Computed properties of NaLiPbGeS4 (I-4)

This crystal was modelled from Li2PbGeSe4 (Cm) by replacing Se by S, then replacing 50% of the Li by Na in an ordered pattern.

Method
We optimised the atoms and lattice with plane-wave HSE06 in our DFT code, keeping the symmetry. For comparison we relaxed it with r2SCAN (our DFT code), r2SCAN+rVV10+SOC (our DFT code) and the machine-learned potential PET-OMat-S.

Computing times, on virtual CPUs of a shared AMD EPYC server
Method | k-points | One run
HSE06 (our DFT code) | 6×6×6 | 78 s on 4 CPUs
r2SCAN (our DFT code) | 6×6×6 | 60 s on 1 CPU
mBEEF (VASP) | 6×6×6 | not given
r2SCAN+rVV10+SOC (our DFT code) | 6×6×6 | 71 s on 2 CPUs
PBE0 (our DFT code) | 3×3×3 | 55 s on 1 CPU
PET-OMat-S | n/a | under 1 s on 1 CPU
One run is the wall time to compute the 8-atom cell from scratch, at fixed geometry with those k-points, plus any analysis of its bands, orbitals and charges, which differs between methods. Semilocal runs correct the energies, forces and stresses of PBE0 (our DFT code) for a coarse k-mesh, and a single run's time leaves them out.

The formation energy's elemental references include the S8 molecule.

Structure
data_NaLiPbGeS4
_symmetry_space_group_name_H-M 'I-4'
_symmetry_Int_Tables_number 82
_cell_length_a 6.829
_cell_length_b 6.829
_cell_length_c 7.593
_cell_angle_alpha 90
_cell_angle_beta 90
_cell_angle_gamma 90
loop_
_atom_site_label
_atom_site_fract_x
_atom_site_fract_y
_atom_site_fract_z
Na1 0 0 0
Li1 0 0 0.5
Ge1 0 0.5 0.25
S1 0.1723 0.2957 0.4156
Pb1 0.5 0 0.25

Li has 4 S at 2.42 Å; Ge has 4 S at 2.22 Å.

Stability
At 0 K, HSE06 finds it unstable, with imaginary vibration at the zone centre (down to 47i cm⁻¹), though local-orbital PBEsol in the program SIESTA finds no imaginary vibration at the zone centre.

Properties
Property | HSE06 | r2SCAN | r2SCAN+rVV10+SOC | PET-OMat-S
Band gap (eV) | 3.08 | 2.58 | 1.72 | n/a
Formation energy (eV/atom) | −0.854 | −0.934 | −0.942 | −0.780
Volume per atom (Å³) | 22.13 | 22.13 | 21.74 | 22.63
Harmonic-mean electron mass (m_e) | n/a | 0.463 | 0.579 | n/a
Harmonic-mean hole mass (m_e) | n/a | 0.82 | 0.73 | n/a

In HSE06 the gap is indirect.